Relaxed structures: MnFe

Biaxial strain was applied to MnFe in the (001) plane. Positive strain is tensile. The atoms and the rest of the lattice relaxed, so that the only stress is the imposed one.

MnFe (P4/nmm), spin-polarized, relaxed in PBEsol (GPAW):
{"group": "P4/nmm", "origin": 2, "cell": {"a": 2.766, "c": 5.667}, "sites": [["Fe", "2c", 0.25, 0.25, 0.624], ["Mn", "2c", 0.25, 0.25, 0.1195]]}

MnFe (P4/nmm), -1.5% biaxial strain in the (001) plane, spin-polarized, relaxed in PBEsol (GPAW):
{"group": "P4/nmm", "origin": 2, "cell": {"a": 2.724, "c": 5.787}, "sites": [["Fe", "2c", 0.25, 0.25, 0.624], ["Mn", "2c", 0.25, 0.25, 0.1196]]}

MnFe (P4/nmm), +0.75% biaxial strain in the (001) plane, spin-polarized, relaxed in PBEsol (GPAW):
{"group": "P4/nmm", "origin": 2, "cell": {"a": 2.786, "c": 5.61}, "sites": [["Fe", "2c", 0.25, 0.25, 0.624], ["Mn", "2c", 0.25, 0.25, 0.1193]]}

MnFe (P4/nmm), +1.5% biaxial strain in the (001) plane, spin-polarized, relaxed in PBEsol (GPAW):
{"group": "P4/nmm", "origin": 2, "cell": {"a": 2.807, "c": 5.559}, "sites": [["Fe", "2c", 0.25, 0.25, 0.624], ["Mn", "2c", 0.25, 0.25, 0.1193]]}

MnFe (P4/nmm), +1.5% biaxial strain in the (001) plane, other dimensions held, spin-polarized, relaxed in PBEsol (GPAW):
{"group": "P4/nmm", "origin": 2, "cell": {"a": 2.807, "c": 5.666}, "sites": [["Fe", "2c", 0.25, 0.25, 0.6244], ["Mn", "2c", 0.25, 0.25, 0.1185]]}
